Computed properties of RuIr3O8 (Cmmm)

The starting structure is that of IrO2 (P4_2/mnm), with 1/4 of the Ir replaced by Ru in one ordered arrangement.

Method
Quantum ESPRESSO relaxed the cell in PBE, with GBRV 1.5 ultrasoft PBE pseudopotentials, cutoffs of 45 Ry for the orbitals and 360 Ry for the density, and Gaussian smearing of 0.1 eV. A copy was also relaxed with the machine-learned potential SevenNet-l3i5.

Computing times, on virtual CPUs of a shared server
Method | k-points | One run
PBE (Quantum ESPRESSO) | 7×7×5 | 2.2 min on 8 CPUs
r2SCAN (VASP) | 7×7×5 | not given
SevenNet-l3i5 | n/a | 1.2 s on 1 CPU
One run is the wall time to compute the 12-atom cell from scratch, at fixed geometry with those k-points, plus any analysis of its bands, orbitals and charges, which differs between methods.

The density of states is a broadened average over interpolated bands, and can be 20% or more from the value at the Fermi level itself.

Structure
{"space_group": "Cmmm (No. 65)", "abc_angstrom": [6.409, 6.41, 6.337], "angles": [90, 90, 90], "sites": [["O", "4i", 0, 0.3082, 0], ["O", "8o", 0.1915, 0, 0.2516], ["O", "4j", 0, 0.3062, 0.5], ["Ru", "2d", 0, 0, 0.5], ["Ir", "4l", 0, 0.5, 0.2506], ["Ir", "2a", 0, 0, 0]]}

Properties
Property | PBE | SevenNet-l3i5
Formation energy (eV/atom) | −0.852 | −0.844
Bulk modulus (GPa) | n/a | 256
Density of states within 0.4 eV of E_F (states/eV per atom) | 0.49 | n/a
Shear modulus (GPa) | n/a | 77

Local-orbital LDA in the program SIESTA disagrees on the formation energy, giving −1.395 eV/atom.

Stability
At 0 K, local-orbital LDA in the program SIESTA finds no imaginary vibration at the zone centre.